Relaxed structures: BaZnOS

Biaxial strain was applied to BaZnOS in the (100) plane. Positive strain is tensile. The atoms and the rest of the lattice relaxed, so that the only stress is the imposed one.

BaZnOS (Cmcm), relaxed in PBEsol (Quantum ESPRESSO):
{"group": "Cmcm", "cell": {"a": 3.919, "b": 12.778, "c": 6.063}, "sites": [["Ba", "4c", 0, 0.1067, 0.25], ["O", "4b", 0, 0.5, 0], ["S", "4c", 0, 0.1948, 0.75], ["Zn", "4c", 0, 0.4004, 0.25]]}

BaZnOS (Cmcm), +1.2% biaxial strain in the (100) plane, relaxed in PBEsol (Quantum ESPRESSO):
{"group": "Cmcm", "cell": {"a": 3.891, "b": 12.931, "c": 6.136}, "sites": [["Ba", "4c", 0, 0.1075, 0.25], ["O", "4b", 0, 0.5, 0], ["S", "4c", 0, 0.1936, 0.75], ["Zn", "4c", 0, 0.4021, 0.25]]}

BaZnOS (Cmcm), +2.4% biaxial strain in the (100) plane, relaxed in PBEsol (Quantum ESPRESSO):
{"group": "Cmcm", "cell": {"a": 3.866, "b": 13.085, "c": 6.208}, "sites": [["Ba", "4c", 0, 0.108, 0.25], ["O", "4b", 0, 0.5, 0], ["S", "4c", 0, 0.1925, 0.75], ["Zn", "4c", 0, 0.4036, 0.25]]}

BaZnOS (Cmcm), +3.6% biaxial strain in the (100) plane, relaxed in PBEsol (Quantum ESPRESSO):
{"group": "Cmcm", "cell": {"a": 3.843, "b": 13.238, "c": 6.281}, "sites": [["Ba", "4c", 0, 0.1084, 0.25], ["O", "4b", 0, 0.5, 0], ["S", "4c", 0, 0.1914, 0.75], ["Zn", "4c", 0, 0.405, 0.25]]}

BaZnOS (Cmcm), +3.6% biaxial strain in the (100) plane, other dimensions held, relaxed in PBEsol (Quantum ESPRESSO):
{"group": "Cmcm", "cell": {"a": 3.919, "b": 13.238, "c": 6.281}, "sites": [["Ba", "4c", 0, 0.1079, 0.25], ["O", "4b", 0, 0.5, 0], ["S", "4c", 0, 0.1897, 0.75], ["Zn", "4c", 0, 0.4052, 0.25]]}
